Computed properties of SrCaHfBiO6 (F-43m)

SrCaHfBiO6 was derived from SrCaZrFeO6 (F-43m) by replacing Zr by Hf, then replacing Fe by Bi.

The geometry is from PBE (VASP, 520 eV cutoff) under symmetry constraints. Values from the machine-learned potential PET-OMat-S follow a separate relaxation.

Computing times, on virtual CPUs of a shared server
Method | k-points | One run
PBE (VASP) | 7×7×7 | 2.5 min on 1 CPU
r2SCAN (VASP) | 7×7×7 | 3.8 min on 2 CPUs
PET-OMat-S | n/a | under 1 s on 1 CPU
One run is the wall time to compute the 10-atom cell from scratch, at fixed geometry with those k-points, plus any analysis of its bands, orbitals and charges, which differs between methods.

A machine-learned potential finds that this structure, once disturbed, distorts and gains at least 185 meV per atom. The density of states is a broadened average over interpolated bands, and can be 20% or more from the value at the Fermi level itself.

data_SrCaHfBiO6
_symmetry_space_group_name_H-M 'F-43m'
_symmetry_Int_Tables_number 216
_cell_length_a 8.484
_cell_length_b 8.484
_cell_length_c 8.484
_cell_angle_alpha 90
_cell_angle_beta 90
_cell_angle_gamma 90
loop_
_atom_site_label
_atom_site_fract_x
_atom_site_fract_y
_atom_site_fract_z
O1 0 0 0.2583
Ca1 0.25 0.25 0.75
Bi1 0 0 0
Sr1 0.25 0.25 0.25
Hf1 0 0 0.5

At 0 K, PET-OMat-S finds it unstable, with imaginary vibration at the zone centre (down to 217i cm⁻¹).

Method | Formation energy (eV/atom) | Volume per atom (Å³) | Density of states at E_F (states/eV per atom)
PBE | −2.414 | 15.27 | 0.22
PET-OMat-S | n/a | 15.31 | n/a

It has no band gap in PBE, and the states at the Fermi level are mainly O p and Bi s.